Relaxed structures: Zr2TiV6Mn3

A uniaxial stress strained Zr2TiV6Mn3 along [001]. Positive strain is tensile. Indices refer to the conventional cell of the ordered crystal (Immm). The atoms and the rest of the lattice relaxed, so that the only stress is the imposed one.

Zr2TiV6Mn3 (Immm), -1% uniaxial strain along [001], relaxed in r2SCAN:
{"group": "Immm", "cell": {"a": 4.301, "b": 8.843, "c": 8.917}, "sites": [["Mn", "2d", 0, 0.5, 0], ["Mn", "4j", 0, 0.5, 0.3395], ["Ti", "2a", 0, 0, 0], ["V", "4h", 0, 0.2779, 0.5], ["V", "8l", 0, 0.2663, 0.1632], ["Zr", "4i", 0, 0, 0.33]]}

Zr2TiV6Mn3 (Immm), -1% uniaxial strain along [001], relaxed in PBEsol:
{"group": "Immm", "cell": {"a": 4.263, "b": 8.744, "c": 8.848}, "sites": [["Mn", "2b", 0, 0.5, 0.5], ["Mn", "4j", 0, 0.5, 0.1606], ["Ti", "2c", 0, 0, 0.5], ["V", "4g", 0, 0.2752, 0], ["V", "8l", 0, 0.2648, 0.3361], ["Zr", "4i", 0, 0, 0.1699]]}

Zr2TiV6Mn3 (Immm), -1% uniaxial strain along [001], relaxed in HSE06:
{"group": "Immm", "cell": {"a": 4.158, "b": 8.947, "c": 9.012}, "sites": [["Mn", "2c", 0, 0, 0.5], ["Mn", "4h", 0, 0.3407, 0.5], ["Ti", "2a", 0, 0, 0], ["V", "4j", 0, 0.5, 0.2777], ["V", "8l", 0, 0.163, 0.2658], ["Zr", "4g", 0, 0.3296, 0]]}

Zr2TiV6Mn3 (Immm), -0.5% uniaxial strain along [001], relaxed in r2SCAN:
{"group": "Immm", "cell": {"a": 4.288, "b": 8.842, "c": 8.962}, "sites": [["Mn", "2b", 0, 0.5, 0.5], ["Mn", "4j", 0, 0.5, 0.1602], ["Ti", "2c", 0, 0, 0.5], ["V", "4g", 0, 0.2776, 0], ["V", "8l", 0, 0.2662, 0.3368], ["Zr", "4i", 0, 0, 0.17]]}

Zr2TiV6Mn3 (Immm), -0.5% uniaxial strain along [001], relaxed in PBEsol:
{"group": "Immm", "cell": {"a": 4.251, "b": 8.742, "c": 8.893}, "sites": [["Mn", "2b", 0, 0.5, 0.5], ["Mn", "4j", 0, 0.5, 0.1603], ["Ti", "2c", 0, 0, 0.5], ["V", "4g", 0, 0.275, 0], ["V", "8l", 0, 0.2646, 0.3361], ["Zr", "4i", 0, 0, 0.1699]]}

Zr2TiV6Mn3 (Immm), -0.5% uniaxial strain along [001], relaxed in HSE06:
{"group": "Immm", "cell": {"a": 4.15, "b": 8.993, "c": 9.007}, "sites": [["Mn", "2b", 0, 0.5, 0.5], ["Mn", "4h", 0, 0.159, 0.5], ["Ti", "2d", 0, 0.5, 0], ["V", "4i", 0, 0, 0.2775], ["V", "8l", 0, 0.337, 0.2657], ["Zr", "4g", 0, 0.1704, 0]]}

Zr2TiV6Mn3 (Immm), +0.5% uniaxial strain along [001], relaxed in r2SCAN:
{"group": "Immm", "cell": {"a": 4.261, "b": 8.843, "c": 9.052}, "sites": [["Mn", "2d", 0, 0.5, 0], ["Mn", "4j", 0, 0.5, 0.3403], ["Ti", "2a", 0, 0, 0], ["V", "4h", 0, 0.2771, 0.5], ["V", "8l", 0, 0.2659, 0.1634], ["Zr", "4i", 0, 0, 0.33]]}

Zr2TiV6Mn3 (Immm), +0.5% uniaxial strain along [001], relaxed in PBEsol:
{"group": "Immm", "cell": {"a": 4.226, "b": 8.739, "c": 8.982}, "sites": [["Mn", "2b", 0, 0.5, 0.5], ["Mn", "4j", 0, 0.5, 0.1597], ["Ti", "2c", 0, 0, 0.5], ["V", "4g", 0, 0.2746, 0], ["V", "8l", 0, 0.2644, 0.3361], ["Zr", "4i", 0, 0, 0.1699]]}

Zr2TiV6Mn3 (Immm), +0.5% uniaxial strain along [001], relaxed in HSE06:
{"group": "Immm", "cell": {"a": 4.134, "b": 8.996, "c": 9.083}, "sites": [["Mn", "2b", 0, 0.5, 0.5], ["Mn", "4j", 0, 0.5, 0.1585], ["Ti", "2c", 0, 0, 0.5], ["V", "4g", 0, 0.2773, 0], ["V", "8l", 0, 0.2656, 0.3371], ["Zr", "4i", 0, 0, 0.1704]]}

Zr2TiV6Mn3 (Immm), +1% uniaxial strain along [001], relaxed in r2SCAN:
{"group": "Immm", "cell": {"a": 4.247, "b": 8.845, "c": 9.097}, "sites": [["Mn", "2b", 0, 0.5, 0.5], ["Mn", "4j", 0, 0.5, 0.1594], ["Ti", "2c", 0, 0, 0.5], ["V", "4g", 0, 0.2769, 0], ["V", "8l", 0, 0.2658, 0.3366], ["Zr", "4i", 0, 0, 0.17]]}

Zr2TiV6Mn3 (Immm), +1% uniaxial strain along [001], relaxed in PBEsol:
{"group": "Immm", "cell": {"a": 4.213, "b": 8.738, "c": 9.027}, "sites": [["Mn", "2d", 0, 0.5, 0], ["Mn", "4j", 0, 0.5, 0.3406], ["Ti", "2a", 0, 0, 0], ["V", "4h", 0, 0.2744, 0.5], ["V", "8l", 0, 0.2642, 0.1639], ["Zr", "4i", 0, 0, 0.3301]]}

Zr2TiV6Mn3 (Immm), +1% uniaxial strain along [001], relaxed in HSE06:
{"group": "Immm", "cell": {"a": 4.128, "b": 8.989, "c": 9.128}, "sites": [["Mn", "2b", 0, 0.5, 0.5], ["Mn", "4j", 0, 0.5, 0.1584], ["Ti", "2c", 0, 0, 0.5], ["V", "4g", 0, 0.2773, 0], ["V", "8l", 0, 0.2656, 0.3371], ["Zr", "4i", 0, 0, 0.1705]]}

Zr2TiV6Mn3 (Immm), +1% uniaxial strain along [001], other dimensions held, relaxed in r2SCAN:
{"group": "Immm", "cell": {"a": 4.275, "b": 8.842, "c": 9.097}, "sites": [["Mn", "2b", 0, 0.5, 0.5], ["Mn", "4j", 0, 0.5, 0.1595], ["Ti", "2c", 0, 0, 0.5], ["V", "4g", 0, 0.2775, 0], ["V", "8l", 0, 0.2662, 0.3367], ["Zr", "4i", 0, 0, 0.17]]}

Zr2TiV6Mn3 (Immm), +1% uniaxial strain along [001], other dimensions held, relaxed in PBEsol:
{"group": "Immm", "cell": {"a": 4.239, "b": 8.741, "c": 9.027}, "sites": [["Mn", "2b", 0, 0.5, 0.5], ["Mn", "4j", 0, 0.5, 0.1595], ["Ti", "2c", 0, 0, 0.5], ["V", "4g", 0, 0.2749, 0], ["V", "8l", 0, 0.2646, 0.3361], ["Zr", "4i", 0, 0, 0.1699]]}

Zr2TiV6Mn3 (Immm), +1% uniaxial strain along [001], other dimensions held, relaxed in HSE06:
{"group": "Immm", "cell": {"a": 4.141, "b": 9.004, "c": 9.128}, "sites": [["Mn", "2b", 0, 0.5, 0.5], ["Mn", "4j", 0, 0.5, 0.1584], ["Ti", "2c", 0, 0, 0.5], ["V", "4g", 0, 0.2776, 0], ["V", "8l", 0, 0.2657, 0.3372], ["Zr", "4i", 0, 0, 0.1705]]}
